Relaxed structures: Ba6Mg7

One point defect at a time was put into Ba6Mg7: Mg vacancy (6-fold site); Ba vacancy (15-fold site); Ba vacancy (14-fold site). The perfect cell has 26 atoms. Its lattice was held, and the atoms relaxed.

A neutral Mg vacancy (6-fold site) in Ba6Mg7 (R-3m), 26-atom cell, relaxed in r2SCAN:
{"group": "R-3m", "cell": {"a": 6.814, "c": 75.888}, "sites": [["Ba", "6c", 0, 0, 0.0882], ["Ba", "6c", 0, 0, 0.1726], ["Ba", "6c", 0, 0, 0.2228], ["Ba", "6c", 0, 0, 0.2776], ["Ba", "6c", 0, 0, 0.327], ["Ba", "6c", 0, 0, 0.4137], ["Mg", "3b", 0, 0, 0.5], ["Mg", "18h", 0.0154, 0.5077, 0.7021], ["Mg", "18h", 0.0186, 0.5093, 0.2016]]}

A neutral Mg vacancy (6-fold site) in Ba6Mg7 (R-3m), 26-atom cell, relaxed in PBEsol:
{"group": "R-3m", "cell": {"a": 6.66, "c": 74.104}, "sites": [["Ba", "6c", 0, 0, 0.0861], ["Ba", "6c", 0, 0, 0.1732], ["Ba", "6c", 0, 0, 0.2237], ["Ba", "6c", 0, 0, 0.2766], ["Ba", "6c", 0, 0, 0.3263], ["Ba", "6c", 0, 0, 0.4147], ["Mg", "3b", 0, 0, 0.5], ["Mg", "18h", 0.0103, 0.5052, 0.7022], ["Mg", "18h", 0.0118, 0.5059, 0.2022]]}

A neutral Ba vacancy (15-fold site) in Ba6Mg7 (R-3m), 26-atom cell, relaxed in r2SCAN:
25
Lattice="3.4071 -5.9013 0 3.4071 5.9013 0 3.4071 -1.9671 25.296" pbc="T T T"
Ba 3.407 -1.967 0.369
Mg 1.638 0.946 2.58
Mg 5.177 0.946 2.58
Mg 3.407 4.01 2.58
Ba 3.407 -1.967 4.14
Ba 3.407 1.967 6.147
Ba 3.407 -1.967 8.44
Mg 5.203 -4.864 10.067
Mg 6.814 -2.074 10.067
Mg 5.018 1.037 10.067
Ba 3.407 -1.967 12.245
Mg 6.814 -3.934 12.745
Ba 6.814 0 13.147
Mg 5.191 -2.997 15.364
Mg 3.407 0.092 15.364
Mg 5.031 2.905 15.364
Ba 6.814 0 16.925
Ba 3.407 -1.967 18.712
Ba 6.814 -3.934 19.252
Ba 6.814 0 21.025
Mg 6.814 -6.005 22.588
Mg 5.021 -2.899 22.588
Mg 8.608 -2.899 22.588
Ba 6.814 0 24.783
Mg 3.407 -1.967 25.234

A neutral Ba vacancy (15-fold site) in Ba6Mg7 (R-3m), 26-atom cell, relaxed in PBEsol:
25
Lattice="3.3301 -5.7679 0 3.3301 5.7679 0 3.3301 -1.9226 24.7012" pbc="T T T"
Ba 3.33 -1.923 0.417
Mg 1.62 0.935 2.572
Mg 5.04 0.935 2.572
Mg 3.33 3.897 2.572
Ba 3.33 -1.923 4.127
Ba 3.33 1.923 6.039
Ba 3.33 -1.923 8.17
Mg 5.054 -4.773 9.77
Mg 6.66 -1.991 9.77
Mg 4.936 0.995 9.77
Ba 3.33 -1.923 11.902
Mg 6.66 -3.845 12.423
Ba 6.66 0 12.855
Mg 5.044 -2.912 15.018
Mg 3.33 0.056 15.018
Mg 4.946 2.856 15.018
Ba 6.66 0 16.575
Ba 3.33 -1.923 18.36
Ba 6.66 -3.845 18.71
Ba 6.66 0 20.472
Mg 6.66 -5.833 22.038
Mg 4.938 -2.851 22.038
Mg 8.382 -2.851 22.038
Ba 6.66 0 24.182
Mg 3.33 -1.923 24.654

A neutral Ba vacancy (14-fold site) in Ba6Mg7 (R-3m), 26-atom cell, relaxed in r2SCAN:
25
Lattice="3.4071 -5.9013 0 3.4071 5.9013 0 3.4071 -1.9671 25.296" pbc="T T T"
Mg 6.814 0 0.416
Ba 3.407 -1.967 1.369
Mg 1.633 0.943 3.044
Mg 5.181 0.943 3.044
Mg 3.407 4.016 3.044
Ba 3.407 1.967 6.076
Ba 6.814 0 6.495
Ba 3.407 -1.967 7.561
Mg 5.186 -4.874 9.581
Mg 6.814 -2.054 9.581
Mg 5.036 1.027 9.581
Ba 3.407 -1.967 11.7
Mg 3.407 1.967 12.283
Ba 6.814 0 12.846
Mg 5.186 -2.994 14.973
Mg 3.407 0.087 14.973
Mg 5.035 2.907 14.973
Ba 6.814 0 16.786
Ba 3.407 -1.967 18.354
Ba 6.814 -3.934 19.635
Ba 6.814 0 21.223
Mg 6.814 -5.951 23.077
Mg 5.068 -2.926 23.077
Mg 8.561 -2.926 23.077
Ba 6.814 0 25.116

A neutral Ba vacancy (14-fold site) in Ba6Mg7 (R-3m), 26-atom cell, relaxed in PBEsol:
25
Lattice="3.3301 -5.7679 0 3.3301 5.7679 0 3.3301 -1.9226 24.7012" pbc="T T T"
Mg 6.66 0 0.325
Ba 3.33 -1.923 1.23
Mg 1.626 0.939 2.955
Mg 5.034 0.939 2.955
Mg 3.33 3.89 2.955
Ba 3.33 1.923 5.997
Ba 6.66 0 6.309
Ba 3.33 -1.923 7.309
Mg 5.043 -4.779 9.39
Mg 6.66 -1.978 9.39
Mg 4.947 0.989 9.39
Ba 3.33 -1.923 11.453
Mg 3.33 1.923 12.089
Ba 6.66 0 12.645
Mg 5.044 -2.912 14.774
Mg 3.33 0.056 14.774
Mg 4.947 2.856 14.774
Ba 6.66 0 16.52
Ba 3.33 -1.923 18.219
Ba 6.66 -3.845 18.893
Ba 6.66 0 20.615
Mg 6.66 -5.797 22.387
Mg 4.97 -2.869 22.387
Mg 8.351 -2.869 22.387
Ba 6.66 0 24.431
